Relaxed structures: AuCu5Sn6

Shear strain was applied to AuCu5Sn6 between [001] and [010]. The strain is the decrease of the right angle between them, in hundredths of a radian. Indices refer to the conventional cell of the ordered crystal (C2/m). On the hexagonal axes of the simpler crystal in which Cu and Au aren't told apart, [001] is of the type <10-11> and [010] is of the type <11-20>. Only the atoms relaxed in the strained cells.

AuCu5Sn6 (C2/m), relaxed in PBEsol (VASP):
{"group": "C2/m", "cell": {"a": 12.442, "b": 4.157, "c": 8.824, "beta": 90.24}, "sites": [["Au", "2a", 0, 0, 0], ["Cu", "2d", 0, 0.5, 0.5], ["Cu", "4i", 0.1653, 0.5, 0.6654], ["Cu", "4i", 0.1688, 0, 0.1773], ["Sn", "4i", 0.0288, 0, 0.686], ["Sn", "4i", 0.1475, 0.5, 0.9735], ["Sn", "4i", 0.1956, 0.5, 0.3631]]}

AuCu5Sn6 (C2/m), +2.25% shear strain between [001] and [010], relaxed in PBEsol (VASP):
{"group": "P-1", "cell": {"a": 4.157, "b": 6.559, "c": 8.825, "alpha": 89.82, "beta": 88.71, "gamma": 71.53}, "sites": [["Au", "1a", 0, 0, 0], ["Cu", "1f", 0.5, 0, 0.5], ["Cu", "2i", 0.1668, 0.6624, 0.8227], ["Cu", "2i", 0.3341, 0.3306, 0.6653], ["Sn", "2i", 0.0337, 0.9424, 0.314], ["Sn", "2i", 0.3009, 0.391, 0.3631], ["Sn", "2i", 0.3563, 0.2949, 0.9734]]}

AuCu5Sn6 (C2/m), +4.5% shear strain between [001] and [010], relaxed in PBEsol (VASP):
{"group": "P-1", "cell": {"a": 4.158, "b": 6.559, "c": 8.826, "alpha": 89.41, "beta": 87.42, "gamma": 71.53}, "sites": [["Au", "1a", 0, 0, 0], ["Cu", "1f", 0.5, 0, 0.5], ["Cu", "2i", 0.165, 0.6624, 0.8227], ["Cu", "2i", 0.3336, 0.3306, 0.6653], ["Sn", "2i", 0.0385, 0.9426, 0.3139], ["Sn", "2i", 0.2972, 0.3907, 0.3632], ["Sn", "2i", 0.3602, 0.295, 0.9731]]}

AuCu5Sn6 (C2/m), +6.75% shear strain between [001] and [010], relaxed in PBEsol (VASP):
{"group": "P-1", "cell": {"a": 4.16, "b": 6.559, "c": 8.829, "alpha": 89.01, "beta": 86.13, "gamma": 71.53}, "sites": [["Au", "1a", 0, 0, 0], ["Cu", "1f", 0.5, 0, 0.5], ["Cu", "2i", 0.1626, 0.6627, 0.8224], ["Cu", "2i", 0.3321, 0.3305, 0.6654], ["Sn", "2i", 0.0439, 0.9428, 0.3138], ["Sn", "2i", 0.2941, 0.3903, 0.3634], ["Sn", "2i", 0.3641, 0.2955, 0.973]]}
